Orthorhombic AuTlH4 from first principles

This crystal was built from AuInH4 (Cmmm; itself made from MgF2 by substitution) by replacing In by Ga, then replacing Ga by Tl.

We optimised the atoms and lattice with plane-wave rev-vdW-DF2 in VASP, keeping the symmetry. For comparison we relaxed it with r2SCAN+rVV10 (VASP).

Computing times, on virtual CPUs of a shared server
Method | k-points | One run
rev-vdW-DF2 (VASP) | 9×9×11 | 1.8 min on 1 CPU
r2SCAN+rVV10 (VASP) | 9×9×11 | 5.5 min on 2 CPUs
One run is the wall time to compute the 6-atom cell from scratch, at fixed geometry with those k-points, plus any analysis of its bands, orbitals and charges, which differs between methods.

An atom moved by 1.0 Å as the cell relaxed, so its bonds may not be those that it was built with. The cell's proportions changed by 38% as it relaxed. A machine-learned potential finds that this structure, once disturbed, distorts and gains at least 74 meV per atom. The density of states is a broadened average over interpolated bands, and can be 20% or more from the value at the Fermi level itself.

The crystal is orthorhombic (Cmmm). Its primitive cell in fractional coordinates:
a, b, c = 4.992, 4.992, 3.192 Å; α, β, γ = 90°, 90°, 92.23°
H 0.2321 0.7679 0
H 0.8547 0.8547 0.5
H 0.7679 0.2321 0
H 0.1453 0.1453 0.5
Tl 0.5 0.5 0.5
Au 0 0 0

Method | Formation energy (eV/atom) | Volume per atom (Å³) | Density of states at E_F (states/eV per atom)
rev-vdW-DF2 | 0.346 | 13.25 | 0.08
r2SCAN+rVV10 | n/a | 12.88 | 0.08

It has no band gap in rev-vdW-DF2. Local-orbital LDA in the program SIESTA has no result, as it relaxes the parent to another structure.

In rev-vdW-DF2 it is unstable against its elements.